Relaxed structures: CsPbBr3

In CsPbBr3, a fraction x of the Br atoms was replaced by I. Every composition used one cell of 10 atoms with 6 of these sites, and the atoms and the lattice relaxed.

Cs2Pb2IBr5 (I4/mmm), unstable to distortion according to a learned potential, relaxed in PBE (our DFT code):
{"group": "I4/mmm", "cell": {"a": 8.484, "c": 12.423}, "sites": [["Br", "2b", 0, 0, 0.5], ["Br", "8f", 0.25, 0.25, 0.25], ["Cs", "4c", 0, 0.5, 0], ["I", "2a", 0, 0, 0], ["Pb", "4e", 0, 0, 0.2574]]}

Cs2Pb2IBr5 (I4/mmm), unstable to distortion according to a learned potential, relaxed in SCAN (VASP):
{"group": "I4/mmm", "cell": {"a": 8.348, "c": 12.21}, "sites": [["Br", "2a", 0, 0, 0], ["Br", "8f", 0.25, 0.25, 0.25], ["Cs", "4c", 0, 0.5, 0], ["I", "2b", 0, 0, 0.5], ["Pb", "4e", 0, 0, 0.2425]]}

Cs2Pb2I5Br (I4/mmm), unstable to distortion according to a learned potential, relaxed in PBE (our DFT code):
{"group": "I4/mmm", "cell": {"a": 9.056, "c": 12.377}, "sites": [["Br", "2a", 0, 0, 0], ["Cs", "4c", 0, 0.5, 0], ["I", "2b", 0, 0, 0.5], ["I", "8f", 0.25, 0.25, 0.25], ["Pb", "4e", 0, 0, 0.2424]]}

Cs2Pb2I5Br (I4/mmm), unstable to distortion according to a learned potential, relaxed in SCAN (VASP):
{"group": "I4/mmm", "cell": {"a": 8.922, "c": 12.196}, "sites": [["Br", "2b", 0, 0, 0.5], ["Cs", "4c", 0, 0.5, 0], ["I", "2a", 0, 0, 0], ["I", "8f", 0.25, 0.25, 0.25], ["Pb", "4e", 0, 0, 0.2577]]}
